Relaxed structures: YNbO4

A uniaxial stress strained YNbO4 along [001]. Positive strain is tensile. Indices refer to the conventional cell of the ordered crystal (C2/c). The atoms and the rest of the lattice relaxed, so that the only stress is the imposed one.

YNbO4 (C2/c), relaxed in vdW-DF (SIESTA):
{"group": "C2/c", "cell": {"a": 7.321, "b": 11.249, "c": 5.219, "beta": 133.12}, "sites": [["Nb", "4e", 0, 0.1151, 0.75], ["O", "8f", 0.1631, 0.2105, 0.6613], ["O", "8f", 0.2476, 0.4652, 0.8108], ["Y", "4e", 0, 0.3736, 0.25]]}

YNbO4 (C2/c), +0.75% uniaxial strain along [001], relaxed in PBEsol (our DFT code):
{"group": "C2/c", "cell": {"a": 7.025, "b": 10.886, "c": 5.095, "beta": 131.72}, "sites": [["Nb", "4e", 0, 0.1062, 0.75], ["O", "8f", 0.1596, 0.211, 0.6612], ["O", "8f", 0.2467, 0.0314, 0.2059], ["Y", "4e", 0, 0.3711, 0.25]]}

YNbO4 (C2/c), +1.5% uniaxial strain along [001], relaxed in PBEsol (our DFT code):
{"group": "C2/c", "cell": {"a": 7.057, "b": 10.866, "c": 5.133, "beta": 132.17}, "sites": [["Nb", "4e", 0, 0.1075, 0.75], ["O", "8f", 0.1605, 0.2114, 0.6624], ["O", "8f", 0.2474, 0.0315, 0.2034], ["Y", "4e", 0, 0.3716, 0.25]]}

YNbO4 (C2/c), +1.5% uniaxial strain along [001], relaxed in vdW-DF (SIESTA) (doubtful: this method may have relaxed the cell to another structure than the given one):
{"group": "C2/c", "cell": {"a": 7.378, "b": 11.259, "c": 5.245, "beta": 133.83}, "sites": [["Nb", "4e", 0, 0.1187, 0.25], ["O", "8f", 0.1661, 0.2115, 0.1636], ["O", "8f", 0.2469, 0.4645, 0.3158], ["Y", "4e", 0, 0.374, 0.75]]}

YNbO4 (C2/c), +2.25% uniaxial strain along [001], relaxed in PBEsol (our DFT code):
{"group": "C2/c", "cell": {"a": 7.099, "b": 10.85, "c": 5.171, "beta": 132.71}, "sites": [["Nb", "4e", 0, 0.1094, 0.75], ["O", "8f", 0.162, 0.2119, 0.6641], ["O", "8f", 0.2482, 0.0317, 0.2001], ["Y", "4e", 0, 0.3721, 0.25]]}

YNbO4 (C2/c), +2.25% uniaxial strain along [001], relaxed in vdW-DF (SIESTA) (doubtful: this method may have relaxed the cell to another structure than the given one):
{"group": "C2/c", "cell": {"a": 7.341, "b": 11.238, "c": 5.217, "beta": 133.07}, "sites": [["Nb", "4e", 0, 0.1156, 0.25], ["O", "8f", 0.163, 0.2108, 0.1609], ["O", "8f", 0.2478, 0.4651, 0.3119], ["Y", "4e", 0, 0.3735, 0.75]]}

YNbO4 (C2/c), +2.25% uniaxial strain along [001], other dimensions held, relaxed in PBEsol (our DFT code):
{"group": "C2/c", "cell": {"a": 7.067, "b": 10.907, "c": 5.171, "beta": 131.95}, "sites": [["Nb", "4e", 0, 0.1066, 0.75], ["O", "8f", 0.1584, 0.2104, 0.6601], ["O", "8f", 0.2476, 0.032, 0.202], ["Y", "4e", 0, 0.3717, 0.25]]}

YNbO4 (C2/c), +2.25% uniaxial strain along [001], other dimensions held, relaxed in vdW-DF (SIESTA):
{"group": "C2/c", "cell": {"a": 7.432, "b": 11.255, "c": 5.334, "beta": 133.97}, "sites": [["Nb", "4e", 0, 0.3696, 0.25], ["O", "8f", 0.1749, 0.2862, 0.6786], ["O", "8f", 0.2477, 0.0386, 0.6627], ["Y", "4e", 0, 0.1245, 0.75]]}
